Relaxed structures: Hf2CN

The C and N atoms of Hf2CN were arranged in different patterns on the sites that they share. All patterns used one cell of 12 atoms with 6 of these sites, and the atoms and the lattice relaxed.

Hf2CN (Pmmm), relaxed in r2SCAN (VASP):
{"group": "Pmmm", "cell": {"a": 3.234, "b": 3.237, "c": 4.566}, "sites": [["C", "1a", 0, 0, 0], ["Hf", "1c", 0, 0, 0.5], ["Hf", "1f", 0.5, 0.5, 0], ["N", "1h", 0.5, 0.5, 0.5]]}

Hf2CN (Pmmm), relaxed in PBE (Quantum ESPRESSO):
{"group": "Pmmm", "cell": {"a": 3.252, "b": 3.254, "c": 4.591}, "sites": [["C", "1a", 0, 0, 0], ["Hf", "1c", 0, 0, 0.5], ["Hf", "1f", 0.5, 0.5, 0], ["N", "1h", 0.5, 0.5, 0.5]]}

Hf2CN (P2/m), relaxed in PBE (Quantum ESPRESSO):
{"group": "P2/m", "cell": {"a": 5.629, "b": 3.256, "c": 7.966, "beta": 90.01}, "sites": [["C", "1f", 0, 0.5, 0.5], ["C", "2m", 0.1687, 0, 0.8327], ["Hf", "1b", 0, 0.5, 0], ["Hf", "1d", 0.5, 0, 0], ["Hf", "2m", 0.1633, 0, 0.3347], ["Hf", "2n", 0.3298, 0.5, 0.668], ["N", "1g", 0.5, 0, 0.5], ["N", "2n", 0.3359, 0.5, 0.1651]]}
